Relaxed structures: Ti5Ru4Al

In Ti5Ru4Al, every Ru atom was replaced by Mo, Rh or Ir. Each began in the structure of Ti5Ru4Al, and the atoms and the lattice relaxed within its symmetry.

Ti5Ru4Al (P4/mmm), relaxed in r2SCAN+SOC:
{"group": "P4/mmm", "cell": {"a": 3.086, "c": 15.447}, "sites": [["Al", "1d", 0.5, 0.5, 0.5], ["Ru", "2h", 0.5, 0.5, 0.0988], ["Ru", "2h", 0.5, 0.5, 0.2973], ["Ti", "1a", 0, 0, 0], ["Ti", "2g", 0, 0, 0.1966], ["Ti", "2g", 0, 0, 0.3911]]}

Ti5Rh4Al (P4/mmm), unstable to distortion according to a learned potential, relaxed in r2SCAN+SOC:
{"group": "P4/mmm", "cell": {"a": 3.192, "c": 14.7}, "sites": [["Al", "1d", 0.5, 0.5, 0.5], ["Rh", "2h", 0.5, 0.5, 0.0997], ["Rh", "2h", 0.5, 0.5, 0.2999], ["Ti", "1a", 0, 0, 0], ["Ti", "2g", 0, 0, 0.1981], ["Ti", "2g", 0, 0, 0.3943]]}

Ti5Ir4Al (P4/mmm), unstable to distortion according to a learned potential, relaxed in r2SCAN+SOC:
{"group": "P4/mmm", "cell": {"a": 3.231, "c": 14.463}, "sites": [["Al", "1d", 0.5, 0.5, 0.5], ["Ir", "2h", 0.5, 0.5, 0.1001], ["Ir", "2h", 0.5, 0.5, 0.301], ["Ti", "1a", 0, 0, 0], ["Ti", "2g", 0, 0, 0.1983], ["Ti", "2g", 0, 0, 0.3956]]}
